Relaxed structures: CuAlTi2O6

Biaxial strain was applied to CuAlTi2O6 in the (0001) plane. Positive strain is tensile. Indices refer to the conventional cell of the ordered crystal (R3). The atoms and the rest of the lattice relaxed, so that the only stress is the imposed one.

CuAlTi2O6 (R3), relaxed in r2SCAN+D3(BJ)-ATM:
{"group": "R3", "cell": {"a": 5.005, "c": 13.43}, "sites": [["Al", "3a", 0, 0, 0.3511], ["Cu", "3a", 0, 0, 0.6281], ["O", "9b", 0.0019, 0.6532, 0.089], ["O", "9b", 0.0643, 0.3582, 0.9195], ["Ti", "3a", 0, 0, 0.1425], ["Ti", "3a", 0, 0, 0.8528]]}

CuAlTi2O6 (R3), -0.75% biaxial strain in the (0001) plane, relaxed in r2SCAN:
{"group": "R3", "cell": {"a": 4.977, "c": 13.549}, "sites": [["Al", "3a", 0, 0, 0.3504], ["Cu", "3a", 0, 0, 0.6298], ["O", "9b", 0.0017, 0.6531, 0.0887], ["O", "9b", 0.0638, 0.3579, 0.9194], ["Ti", "3a", 0, 0, 0.1428], ["Ti", "3a", 0, 0, 0.8527]]}

CuAlTi2O6 (R3), -0.75% biaxial strain in the (0001) plane, relaxed in PBEsol:
{"group": "R3", "cell": {"a": 4.96, "c": 13.539}, "sites": [["Al", "3a", 0, 0, 0.35], ["Cu", "3a", 0, 0, 0.6324], ["O", "9b", 0, 0.6523, 0.0884], ["O", "9b", 0.0606, 0.3577, 0.9191], ["Ti", "3a", 0, 0, 0.1431], ["Ti", "3a", 0, 0, 0.8521]]}

CuAlTi2O6 (R3), -1.5% biaxial strain in the (0001) plane, relaxed in r2SCAN:
{"group": "R3", "cell": {"a": 4.94, "c": 13.631}, "sites": [["Al", "3a", 0, 0, 0.6503], ["Cu", "3a", 0, 0, 0.3679], ["O", "9b", 0.0156, 0.6808, 0.245], ["O", "9b", 0.0244, 0.3961, 0.4141], ["Ti", "3a", 0, 0, 0.1476], ["Ti", "3a", 0, 0, 0.8569]]}

CuAlTi2O6 (R3), -1.5% biaxial strain in the (0001) plane, relaxed in PBEsol:
{"group": "R3", "cell": {"a": 4.923, "c": 13.631}, "sites": [["Al", "3a", 0, 0, 0.6508], ["Cu", "3a", 0, 0, 0.3655], ["O", "9b", 0.0001, 0.652, 0.912], ["O", "9b", 0.0241, 0.393, 0.4144], ["Ti", "3a", 0, 0, 0.1482], ["Ti", "3a", 0, 0, 0.8566]]}

CuAlTi2O6 (R3), -2.25% biaxial strain in the (0001) plane, relaxed in r2SCAN:
{"group": "R3", "cell": {"a": 4.902, "c": 13.717}, "sites": [["Al", "3a", 0, 0, 0.3489], ["Cu", "3a", 0, 0, 0.6344], ["O", "9b", 0.0012, 0.652, 0.0879], ["O", "9b", 0.0616, 0.3575, 0.9191], ["Ti", "3a", 0, 0, 0.1433], ["Ti", "3a", 0, 0, 0.8522]]}

CuAlTi2O6 (R3), -2.25% biaxial strain in the (0001) plane, relaxed in PBEsol:
{"group": "R3", "cell": {"a": 4.885, "c": 13.72}, "sites": [["Al", "3a", 0, 0, 0.6516], ["Cu", "3a", 0, 0, 0.3632], ["O", "9b", 0.0002, 0.6516, 0.9123], ["O", "9b", 0.0238, 0.3917, 0.4145], ["Ti", "3a", 0, 0, 0.1484], ["Ti", "3a", 0, 0, 0.8563]]}

CuAlTi2O6 (R3), -2.25% biaxial strain in the (0001) plane, relaxed in r2SCAN+D3(BJ)-ATM:
{"group": "R3", "cell": {"a": 4.895, "c": 13.677}, "sites": [["Al", "3a", 0, 0, 0.3489], ["Cu", "3a", 0, 0, 0.6347], ["O", "9b", 0.0011, 0.6517, 0.0878], ["O", "9b", 0.0613, 0.3575, 0.9192], ["Ti", "3a", 0, 0, 0.1433], ["Ti", "3a", 0, 0, 0.8521]]}

CuAlTi2O6 (R3), -2.25% biaxial strain in the (0001) plane, other dimensions held, relaxed in r2SCAN:
{"group": "R3", "cell": {"a": 4.902, "c": 13.467}, "sites": [["Al", "3a", 0, 0, 0.3495], ["Cu", "3a", 0, 0, 0.633], ["O", "9b", 0.0009, 0.6509, 0.088], ["O", "9b", 0.0615, 0.3579, 0.9196], ["Ti", "3a", 0, 0, 0.1429], ["Ti", "3a", 0, 0, 0.852]]}

CuAlTi2O6 (R3), -2.25% biaxial strain in the (0001) plane, other dimensions held, relaxed in PBEsol:
{"group": "R3", "cell": {"a": 4.885, "c": 13.454}, "sites": [["Al", "3a", 0, 0, 0.6509], ["Cu", "3a", 0, 0, 0.3647], ["O", "9b", 0.0005, 0.6508, 0.9123], ["O", "9b", 0.0243, 0.3916, 0.414], ["Ti", "3a", 0, 0, 0.1485], ["Ti", "3a", 0, 0, 0.8567]]}
